Crystal record: ZrAlMoN3 (I4mm)

ZrAlMoN3 was built from ZrTiMoN3 (I4mm; itself made from TiN by substitution) by replacing Ti by Al.

Method
Structure relaxed by r2SCAN in the program VASP. Relaxed separately: the machine-learned potential MACE-MPA-0.

Computing times, on virtual CPUs of a shared Intel Xeon server
Method | k-points | One run
r2SCAN (VASP) | 12×12×12 | 3.7 min on 1 CPU
SCAN (VASP) | 12×12×12 | 4.6 min on 1 CPU
MACE-MPA-0 | n/a | under 1 s on 1 CPU
One run is the wall time to compute the 6-atom cell from scratch, at fixed geometry with those k-points, plus any analysis of its bands, orbitals and charges, which differs between methods.

The density of states is a broadened average over interpolated bands, and can be 20% or more from the value at the Fermi level itself.

Structure
The crystal is tetragonal (I4mm). Its primitive cell in fractional coordinates:
a, b, c = 3.061, 3.061, 6.917 Å; α, β, γ = 102.78°, 77.22°, 90°
N 0.8521 0.1479 0.2957
N 0.15 0.85 0.7001
N 0.4959 0.5041 0.0082
Al 0.999 0.001 0.002
Zr 0.674 0.326 0.6519
Mo 0.329 0.671 0.342

Stability
At 0 K, MACE-MPA-0 finds it unstable, with imaginary vibration at the zone centre (down to 30i cm⁻¹).

Properties
Method | Formation energy (eV/atom) | Volume per atom (Å³) | Density of states at E_F (states/eV per atom)
r2SCAN | −1.156 | 10.26 | 0.44
MACE-MPA-0 | −0.957 | 10.57 | n/a

It has no band gap in r2SCAN, and the states at the Fermi level are mainly Mo d.